Crystal record: HgBiSbF8 (Cm)

HgBiSbF8 was modelled from ZnBi2F8 (C2/m) by replacing Zn by Hg, then replacing 50% of the Bi by Sb in an ordered pattern.

r2SCAN: meta-GGA DFT (our DFT code), gave the structure
HSE06: hybrid DFT (VASP), at the r2SCAN geometry
PBEsol: plane-wave DFT (our DFT code), relaxed for itself

Computing times, on virtual CPUs of a shared Intel Xeon server
Method | k-points | One run
r2SCAN (our DFT code) | 5×5×6 | 3.8 min on 1 CPU
PBEsol (our DFT code) | 5×5×6 | 2.4 min on 1 CPU
r2SCAN+SOC (our DFT code) | 5×5×6 | 4.5 min on 4 CPUs
HSE06 (VASP) | 3×3×4 | not given
DSH (VASP) | 3×3×4 | not given
One run is the wall time to compute the 11-atom cell from scratch, at fixed geometry with those k-points, plus any analysis of its bands, orbitals and charges, which differs between methods. One run of DSH (VASP) leaves out the run for its permittivity.

Spin-orbit coupling is left out of the properties listed below, though the crystal holds Bi, Hg and Sb.

data_HgBiSbF8
_symmetry_space_group_name_H-M 'Cm'
_symmetry_Int_Tables_number 8
_cell_length_a 10.556
_cell_length_b 7.347
_cell_length_c 4.82
_cell_angle_alpha 90
_cell_angle_beta 110.2
_cell_angle_gamma 90
loop_
_atom_site_label
_atom_site_fract_x
_atom_site_fract_y
_atom_site_fract_z
F1 0.8451 0 0.2707
F2 0.131 0 0.684
F3 0.5859 0 0.894
F4 0.3974 0 0.1394
F5 0.3469 0.302 0.7601
F6 0.1688 0.2111 0.2391
Hg1 0.0073 0 0.0137
Sb1 0.6731 0 0.3341
Bi1 0.3287 0 0.6655

Property | Method and value
Band gap (eV) | r2SCAN gives 3.19, HSE06 gives 4.19, PBEsol gives 2.75
Formation energy (eV/atom) | r2SCAN gives −2.249, PBEsol gives −2.078
Volume per atom (Å³) | r2SCAN gives 15.95, PBEsol gives 15.85
Harmonic-mean electron mass (m_e) | r2SCAN gives 1.478, PBEsol gives 1.496
Harmonic-mean hole mass (m_e) | r2SCAN gives 2.14, PBEsol gives 2.06

In r2SCAN the gap is indirect; the valence edge is mainly F p and Sb s. The hybrid DSH in the program VASP disagrees on the band gap, giving 6.07 eV.

At 0 K, r2SCAN finds a vibration that is very soft or unstable.